Magnetic moments of Ba3NiV2O9 (P63/mmc)

The starting structure is that of Ba3Ru2NiO9 (P63/mmc), with Ru replaced by V.

VASP relaxed the atoms and the lattice in PBE+U, with PBE PAW potentials (O, V_pv, Ni_pv, Ba_sv_GW), a 520 eV cutoff, Gaussian smearing of 0.05 eV, U = 3.25 eV on V d, U = 6.2 eV on Ni d and 5×5×2 k-points along the computed cell's own vectors. r2SCAN was run once at that geometry, with no U, from the same starting spins. The spins are collinear and spin–orbit coupling is left out, so no moment has an orbital part. An atom's moment is the part within a sphere round it, so the atoms' moments needn't add up to the cell's. In a test, such moments on V to Ni lay typically 0.2 to 0.4 μB from measured ordered moments. In a test, a search of spin orders like the one below ended with antiparallel spins for three in four known antiferromagnets, and with parallel ones for seven in eight ferromagnets.

Computing times, on virtual CPUs of a shared Intel Xeon server
Method | k-points | Work | Runs | Total CPU time
PBE+U (VASP) | 5×5×2 | 1 cell of 30 atoms, relaxed | 6 | 6.7 h
r2SCAN (VASP) | 5×5×2 | 1 cell of 30 atoms, fixed geometry | 1 | 1.8 h
A total includes any relaxation, mostly from another method's geometry, and further runs for band edges, spin states, other properties or references, whose cells and meshes can differ.

The PBE+U formation energy is against the pure elements, each relaxed by the same method but with no U on V or Ni. It includes the fitted corrections of Wang et al. (2021) that the Materials Project uses: −0.687 eV for each O, −1.700 eV for each V and −2.541 eV for each Ni. In a test on known compounds, such values lay typically 0.05 eV per atom from measured enthalpies, and over 0.18 in one case of ten. It doesn't show whether the crystal is stable against other compounds.

The crystal is hexagonal (P63/mmc). Its 30-atom cell in fractional coordinates:
a, b, c = 5.76, 5.76, 13.938 Å; α, β, γ = 90°, 90°, 120°
O 0.1746 0.3492 0.9142
O 0.6508 0.8254 0.9142
O 0.1746 0.8254 0.9142
O 0.8254 0.1746 0.4142
O 0.3492 0.1746 0.0858
O 0.8254 0.6508 0.4142
O 0.3492 0.1746 0.4142
O 0.1746 0.3492 0.5858
O 0.1746 0.8254 0.5858
O 0.8254 0.1746 0.0858
O 0.8254 0.6508 0.0858
O 0.6508 0.8254 0.5858
O 0.0391 0.5196 0.75
O 0.5196 0.0391 0.25
O 0.5196 0.4804 0.25
O 0.4804 0.5196 0.75
O 0.4804 0.9609 0.75
O 0.9609 0.4804 0.25
V 0.6667 0.3333 0.1505
V 0.3333 0.6667 0.6505
V 0.3333 0.6667 0.8495
V 0.6667 0.3333 0.3495
Ni 0 0 0
Ni 0 0 0.5
Ba 0.6667 0.3333 0.9033
Ba 0.3333 0.6667 0.4033
Ba 0.3333 0.6667 0.0967
Ba 0.6667 0.3333 0.5967
Ba 0 0 0.25
Ba 0 0 0.75

Spin moments in μB, in the same order of atoms:
PBE+U: 0.02 0.02 0.02 0.02 0.02 0.02 0.02 0.02 0.02 0.02 0.02 0.02 0.01 0.01 0.01 0.01 0.01 0.01 0.05 0.05 0.05 0.05 1.80 1.80 0.00 0.00 0.00 0.00 0.00 0.00
r2SCAN: 0.03 0.03 0.03 0.03 0.03 0.03 0.03 0.03 0.03 0.03 0.03 0.03 0.02 0.02 0.02 0.02 0.02 0.02 0.04 0.04 0.04 0.04 1.68 1.68 0.00 0.00 0.00 0.00 0.00 0.00

Net spin moment of the 30-atom cell: PBE+U gives 4.00 μB, r2SCAN gives 4.00 μB
Formation energy: PBE+U gives −2.711 eV/atom
Volume: PBE+U gives 13.35 Å³ per atom

In PBE+U the state given has parallel spins, and a gap at the computed k-points. Its spins started with sizes of 3 μB on V and 3 μB on Ni. The crystal was first relaxed from a start with parallel spins, and one other pattern of signs was then tried at that geometry. The first state is the one given. The other had antiparallel spins that cancel, and lay within 1 meV per atom of Ni of it, above or below. So small a difference leaves the true order open. The relaxation kept the symmetry of the atoms and their starting spins. Any distortions of under 0.02 Å were then averaged out.